TiCo6Ge6 (P6/mmm)

The starting structure is Materials Project mp-1104097.

Method
VASP relaxed the atoms and the lattice in PBE, with PBE PAW potentials (Ti_pv, Co, Ge_d), a 520 eV cutoff, Gaussian smearing of 0.1 eV and 6×6×4 k-points along the computed cell's own vectors. The spins are collinear and spin–orbit coupling is left out, so no moment has an orbital part. An atom's moment is the part within a sphere round it, so the atoms' moments needn't add up to the cell's.

Computing times, on virtual CPUs of a shared Intel Xeon server
Method | k-points | Work | Runs | Total CPU time
PBE (VASP) | 6×6×4 | 1 cell of 13 atoms, relaxed | 6 | 4.5 h
A total includes any relaxation, mostly from another method's geometry, and further runs for band edges, spin states, other properties or references, whose cells and meshes can differ.

The PBE formation energy is against the pure elements, each relaxed by the same method, and has no fitted corrections. In a test on known compounds, such values lay typically 0.05 eV per atom from measured enthalpies, and over 0.18 in one case of ten. It doesn't show whether the crystal is stable against other compounds.

Results
Net spin moment of the 13-atom cell: PBE gives 0.00 μB
Formation energy: PBE gives −0.285 eV/atom
Volume: PBE gives 13.00 Å³ per atom

In PBE the state given has no atom with a moment of 0.1 μB or more, and no gap or one of under 0.1 eV. Its spins started with sizes of 2.5 μB on Co. The crystal was first relaxed from a start with parallel spins, and two other patterns of signs were then tried at that geometry. Both ended with much the same moments as the first. An order that wasn't tried may lie lower. The relaxation kept the symmetry of the atoms and their starting spins. Any distortions of under 0.02 Å were then averaged out.

Structure
The crystal is hexagonal (P6/mmm). Its 13-atom cell in fractional coordinates:
a, b, c = 5.033, 5.033, 7.701 Å; α, β, γ = 90°, 90°, 120°
Ti 0 0 0
Co 0.5 0.5 0.7511
Co 0.5 0 0.7511
Co 0 0.5 0.7511
Co 0.5 0.5 0.2489
Co 0.5 0 0.2489
Co 0 0.5 0.2489
Ge 0.6667 0.3333 0
Ge 0.3333 0.6667 0
Ge 0.6667 0.3333 0.5
Ge 0.3333 0.6667 0.5
Ge 0 0 0.6666
Ge 0 0 0.3334

Spin moments in μB, in the same order of atoms:
PBE: 0.00 0.00 0.00 0.00 0.00 0.00 0.00 0.00 0.00 0.00 0.00 0.00 0.00